Orthorhombic Cd5ZnSTe5 from first principles

The starting structure is that of CdTe (F-43m), with 1/6 of the Te replaced by S and 1/6 of the Cd replaced by Zn in one ordered arrangement.

The geometry is from HSE06 (VASP, 450 eV cutoff) under symmetry constraints. Single-point runs followed with evGW0@r2SCAN (VASP).

Computing times, on virtual CPUs of a shared Intel Xeon server
Method | k-points | One run
HSE06 (VASP) | 3×3×1 | not given
r2SCAN (VASP) | 6×6×2 | not given
TASK (VASP) | 6×6×2 | not given
GLLB-SC (GPAW) | 6×6×2 | 4.9 min on 2 CPUs
M05 (VASP) | 4×4×1 | not given
evGW0@r2SCAN (VASP) | 3×3×1 | not given
One run is the wall time to compute the 12-atom cell from scratch, at fixed geometry with those k-points, plus any analysis of its bands, orbitals and charges, which differs between methods. Semilocal runs correct the energies, forces and stresses of HSE06 (VASP) for a coarse k-mesh, and a single run's time leaves them out.

The evGW0@r2SCAN gap is rough, as its basis and k-mesh aren't fully converged. Spin-orbit coupling is left out of the properties listed below, though the crystal holds Te. The formation energy's elemental references include the S8 molecule. Optical values are for the mean permittivity over polarisations, from direct transitions, broadened by 0.1 eV or more, and lack excitons, local fields and phonons. They have a k-mesh of their own, which can leave them a few per cent off. For evGW0@r2SCAN they come from the transitions of r2SCAN, all moved by the difference between the direct gaps, which can jump by a few tenths of an eV where that gap changes its k-point or its bands. For HSE06 they come from its own bands, often on a coarser mesh. The onset of absorption is not the band gap. In tests on known crystals, it was typically 23% too low in PBEsol and 8% too low in r2SCAN, but 9% too high with the hybrid HSE06. The HSE06 k-mesh is coarse, which can put its gap about 0.1 eV off.

data_Cd5ZnSTe5
_symmetry_space_group_name_H-M 'Pmm2'
_symmetry_Int_Tables_number 25
_cell_length_a 4.511
_cell_length_b 4.511
_cell_length_c 19.123
_cell_angle_alpha 90
_cell_angle_beta 90
_cell_angle_gamma 90
loop_
_atom_site_label
_atom_site_fract_x
_atom_site_fract_y
_atom_site_fract_z
S1 0.5 0 0.5813
Zn1 0.5 0.5 0.1701
Cd1 0 0 0.0045
Cd2 0.5 0.5 0.827
Cd3 0 0 0.6503
Cd4 0.5 0.5 0.5124
Cd5 0 0 0.3357
Te1 0 0.5 0.7385
Te2 0 0.5 0.4241
Te3 0.5 0 0.2465
Te4 0 0.5 0.0937
Te5 0.5 0 0.9158

At 0 K, the machine-learned potential PET-OMat-S finds no imaginary vibration in a supercell of 48 atoms.

Method | Band gap (eV) | Formation energy (eV/atom) | Volume per atom (Å³) | Onset of strong absorption (10 per μm), in eV
HSE06 | 1.49 | −0.597 | 32.43 | 2.96
evGW0@r2SCAN | 1.67 | n/a | n/a | 2.99

In HSE06 the gap is direct; the valence edge is mainly Te p; the conduction edge is mainly Cd s and Te s. PBEsol+U in the program VASP disagrees on the band gap, giving 0.55 eV. Local-orbital WC in the program SIESTA disagrees on the band gap, giving 0.60 eV.